Relaxed structures: NpSi2

Biaxial strain was applied to NpSi2 in the (001) plane. Positive strain is tensile. The atoms and the rest of the lattice relaxed, so that the only stress is the imposed one.

NpSi2 (C2/c), spin-polarized, relaxed in PBEsol:
{"group": "C2/c", "cell": {"a": 5.487, "b": 5.481, "c": 7.52, "beta": 110.86}, "sites": [["Np", "4e", 0, 0.122, 0.25], ["Si", "8f", 0.0822, 0.376, 0.9141]]}

NpSi2 (C2/c), +1.5% biaxial strain in the (001) plane, spin-polarized, relaxed in PBEsol:
{"group": "C2/c", "cell": {"a": 5.569, "b": 5.563, "c": 7.458, "beta": 111.36}, "sites": [["Np", "4e", 0, 0.1215, 0.25], ["Si", "8f", 0.0832, 0.3763, 0.9155]]}

NpSi2 (C2/c), +3% biaxial strain in the (001) plane, spin-polarized, relaxed in PBEsol:
{"group": "C2/c", "cell": {"a": 5.652, "b": 5.645, "c": 7.4, "beta": 111.88}, "sites": [["Np", "4e", 0, 0.1212, 0.25], ["Si", "8f", 0.0843, 0.3764, 0.9171]]}

NpSi2 (C2/c), +4.5% biaxial strain in the (001) plane, spin-polarized, relaxed in PBEsol:
{"group": "C2/c", "cell": {"a": 5.734, "b": 5.728, "c": 7.345, "beta": 112.48}, "sites": [["Np", "4e", 0, 0.1214, 0.25], ["Si", "8f", 0.0852, 0.3765, 0.9189]]}

NpSi2 (C2/c), +4.5% biaxial strain in the (001) plane, other dimensions held, spin-polarized, relaxed in PBEsol:
{"group": "C2/c", "cell": {"a": 5.734, "b": 5.728, "c": 7.564, "beta": 111.72}, "sites": [["Np", "4e", 0, 0.1211, 0.25], ["Si", "8f", 0.0838, 0.3765, 0.9166]]}
